Relaxed structures: CdNi2O4

In CdNi2O4, the spins of the Ni atoms were started parallel, alternating in sign from one plane of Ni to the next, or absent. Indices refer to the conventional cell of the ordered crystal (Fd-3m). The atoms, the lattice and the sizes of the moments relaxed in each state.

CdNi2O4 (Fd-3m), spins ferromagnetic, unstable to distortion according to a learned potential, relaxed in PBEsol:
{"group": "Fd-3m", "origin": 2, "cell": {"a": 8.436}, "sites": [["Cd", "8a", 0.125, 0.125, 0.125], ["Ni", "16d", 0, 0, 0.5], ["O", "32e", 0.0209, 0.0209, 0.7291]]}

CdNi2O4 (started in Fd-3m), spins alternating (001) planes, relaxed in PBEsol:
{"group": "Imma", "cell": {"a": 5.884, "b": 5.912, "c": 8.647}, "sites": [["Cd", "4e", 0, 0.25, 0.1341], ["Ni", "4b", 0, 0, 0.5], ["Ni", "4d", 0.25, 0.25, 0.75], ["O", "8h", 0, 0.0405, 0.7191], ["O", "8i", 0.2086, 0.25, 0.512]]}

CdNi2O4 (Fd-3m), no spin, relaxed in PBEsol:
{"group": "Fd-3m", "origin": 2, "cell": {"a": 8.435}, "sites": [["Cd", "8a", 0.125, 0.125, 0.125], ["Ni", "16d", 0, 0, 0.5], ["O", "32e", 0.0213, 0.0213, 0.7287]]}
